Crystal record: IrPt2PdSi4 (Pm)

The starting structure is that of PtSi (Pnma), with 1/4 of the Pt replaced by Ir and 1/4 of the Pt replaced by Pd in one ordered arrangement.

The geometry is from PBE (VASP, 450 eV cutoff) under symmetry constraints. Values from the machine-learned potential PET-OMat-S follow a separate relaxation.

Computing times, on virtual CPUs of a shared server
Method | k-points | One run
PBE (VASP) | 7×11×6 | 4.4 min on 1 CPU
SCAN (VASP) | 7×11×6 | 3.8 min on 6 CPUs
PET-OMat-S | n/a | under 1 s on 1 CPU
One run is the wall time to compute the 8-atom cell from scratch, at fixed geometry with those k-points, plus any analysis of its bands, orbitals and charges, which differs between methods.

The density of states is a broadened average over interpolated bands, and can be 20% or more from the value at the Fermi level itself. The k-mesh alone can make changes of about 3% in the density of states, so its trend here is hardly resolved.

Monoclinic, Pm (No. 6), with a = 5.558 Å, b = 3.584 Å, c = 6.037 Å, β = 90.4°
Si 1a (0.683, 0, 0.078), 1b (0.306, 1/2, 0.913), 1a (0.173, 0, 0.425), 1b (0.830, 1/2, 0.585)
Pd 1a (0.501, 0, 0.693)
Ir 1a (0.000, 0, 0.805)
Pt 1b (0.504, 1/2, 0.306), 1b (0.002, 1/2, 0.195)

Formation energy (eV/atom): PBE gives −0.672, PET-OMat-S gives −0.665
Bulk modulus (GPa): PET-OMat-S gives 177
Density of states within 0.4 eV of E_F (states/eV per atom): PBE gives 0.25

At 0 K, PET-OMat-S finds no imaginary vibration in a supercell of 64 atoms.